Relaxed structures: SnGe3

Films of SnGe3 were cut with (10-10) or (11-20) faces. Each has the bulk's composition, and bare surfaces. The in-plane lattice was held at the bulk's, and all atoms relaxed.

The (10-10) surface of SnGe3 (R-3), 9.0 Å film, relaxed in r2SCAN:
24
Lattice="6.0665 0 0 0 10.3962 0 0 0 20.6451" pbc="T T F"
Ge 1.486 1.075 6.384
Sn 3.529 5.081 7.148
Sn 0.509 5.332 7.17
Ge 3.765 7.763 7.47
Ge 3.314 2.286 7.675
Ge 1.976 9.461 7.827
Ge 5.717 1.636 8.064
Ge 0.117 7.843 8.097
Ge 0.352 3.684 9.269
Ge 3.593 6.297 9.852
Ge 2.501 2.742 10.068
Sn 5.518 0.058 10.281
Sn 2.571 10.338 10.364
Ge 5.588 7.654 10.577
Ge 4.495 4.099 10.793
Ge 1.671 6.712 11.376
Ge 1.905 2.553 12.549
Ge 2.372 8.76 12.581
Ge 0.046 0.935 12.818
Ge 4.774 8.11 12.97
Ge 4.324 2.634 13.175
Sn 1.513 5.064 13.475
Sn 4.56 5.316 13.497
Ge 0.536 9.321 14.261

The (10-10) surface of SnGe3 (R-3), 9.0 Å film, relaxed in PBEsol:
24
Lattice="6.0386 0 0 0 10.3492 0 0 0 20.6451" pbc="T T F"
Ge 1.465 1.203 6.353
Sn 0.497 5.45 7.149
Sn 3.519 5.07 7.191
Ge 3.636 7.796 7.584
Ge 3.306 2.295 7.708
Ge 1.897 9.566 7.826
Ge 5.74 1.766 8.097
Ge 0.046 7.945 8.126
Ge 0.396 3.851 9.293
Ge 3.534 6.259 9.812
Ge 2.503 2.798 10.065
Sn 5.495 0.065 10.241
Sn 2.556 10.284 10.404
Ge 5.548 7.552 10.58
Ge 4.517 4.09 10.833
Ge 1.617 6.498 11.352
Ge 1.966 2.404 12.519
Ge 2.311 8.583 12.548
Ge 0.116 0.783 12.819
Ge 4.746 8.054 12.937
Ge 4.415 2.553 13.061
Sn 1.516 4.899 13.496
Sn 4.533 5.279 13.454
Ge 0.548 9.146 14.292
